Relaxed structures: CaPt2GaPb

Biaxial strain was applied to CaPt2GaPb in the (001) plane. Positive strain is tensile. Indices refer to the conventional cell of the ordered crystal (P4/nmm). The atoms and the rest of the lattice relaxed, so that the only stress is the imposed one.

CaPt2GaPb (P4/nmm), -0.8% biaxial strain in the (001) plane, relaxed in r2SCAN (VASP):
{"group": "P4/nmm", "origin": 2, "cell": {"a": 4.185, "c": 12.0}, "sites": [["Ca", "2c", 0.25, 0.25, 0.718], ["Ga", "2b", 0.25, 0.75, 0.5], ["Pb", "2c", 0.25, 0.25, 0.1482], ["Pt", "2a", 0.25, 0.75, 0], ["Pt", "2c", 0.25, 0.25, 0.3797]]}

CaPt2GaPb (P4/nmm), -0.8% biaxial strain in the (001) plane, relaxed in PBEsol (VASP):
{"group": "P4/nmm", "origin": 2, "cell": {"a": 4.121, "c": 12.092}, "sites": [["Ca", "2c", 0.25, 0.25, 0.7176], ["Ga", "2b", 0.25, 0.75, 0.5], ["Pb", "2c", 0.25, 0.25, 0.1486], ["Pt", "2a", 0.25, 0.75, 0], ["Pt", "2c", 0.25, 0.25, 0.3773]]}

CaPt2GaPb (P4/nmm), -1.6% biaxial strain in the (001) plane, relaxed in r2SCAN (VASP):
{"group": "P4/nmm", "origin": 2, "cell": {"a": 4.151, "c": 12.126}, "sites": [["Ca", "2c", 0.25, 0.25, 0.7177], ["Ga", "2b", 0.25, 0.75, 0.5], ["Pb", "2c", 0.25, 0.25, 0.1482], ["Pt", "2a", 0.25, 0.75, 0], ["Pt", "2c", 0.25, 0.25, 0.3786]]}

CaPt2GaPb (P4/nmm), -1.6% biaxial strain in the (001) plane, relaxed in PBEsol (VASP):
{"group": "P4/nmm", "origin": 2, "cell": {"a": 4.088, "c": 12.212}, "sites": [["Ca", "2c", 0.25, 0.25, 0.7175], ["Ga", "2b", 0.25, 0.75, 0.5], ["Pb", "2c", 0.25, 0.25, 0.1488], ["Pt", "2a", 0.25, 0.75, 0], ["Pt", "2c", 0.25, 0.25, 0.3763]]}

CaPt2GaPb (P4/nmm), -2.4% biaxial strain in the (001) plane, relaxed in r2SCAN (VASP):
{"group": "P4/nmm", "origin": 2, "cell": {"a": 4.117, "c": 12.25}, "sites": [["Ca", "2c", 0.25, 0.25, 0.7176], ["Ga", "2b", 0.25, 0.75, 0.5], ["Pb", "2c", 0.25, 0.25, 0.1483], ["Pt", "2a", 0.25, 0.75, 0], ["Pt", "2c", 0.25, 0.25, 0.3776]]}

CaPt2GaPb (P4/nmm), -2.4% biaxial strain in the (001) plane, relaxed in PBEsol (VASP):
{"group": "P4/nmm", "origin": 2, "cell": {"a": 4.054, "c": 12.33}, "sites": [["Ca", "2c", 0.25, 0.25, 0.7174], ["Ga", "2b", 0.25, 0.75, 0.5], ["Pb", "2c", 0.25, 0.25, 0.149], ["Pt", "2a", 0.25, 0.75, 0], ["Pt", "2c", 0.25, 0.25, 0.3754]]}

CaPt2GaPb (P4/nmm), -2.4% biaxial strain in the (001) plane, other dimensions held, relaxed in r2SCAN (VASP):
{"group": "P4/nmm", "origin": 2, "cell": {"a": 4.117, "c": 11.868}, "sites": [["Ca", "2c", 0.25, 0.25, 0.7209], ["Ga", "2b", 0.25, 0.75, 0.5], ["Pb", "2c", 0.25, 0.25, 0.1494], ["Pt", "2a", 0.25, 0.75, 0], ["Pt", "2c", 0.25, 0.25, 0.3781]]}

CaPt2GaPb (P4/nmm), -2.4% biaxial strain in the (001) plane, other dimensions held, relaxed in PBEsol (VASP):
{"group": "P4/nmm", "origin": 2, "cell": {"a": 4.054, "c": 11.972}, "sites": [["Ca", "2c", 0.25, 0.25, 0.7203], ["Ga", "2b", 0.25, 0.75, 0.5], ["Pb", "2c", 0.25, 0.25, 0.1499], ["Pt", "2a", 0.25, 0.75, 0], ["Pt", "2c", 0.25, 0.25, 0.3758]]}
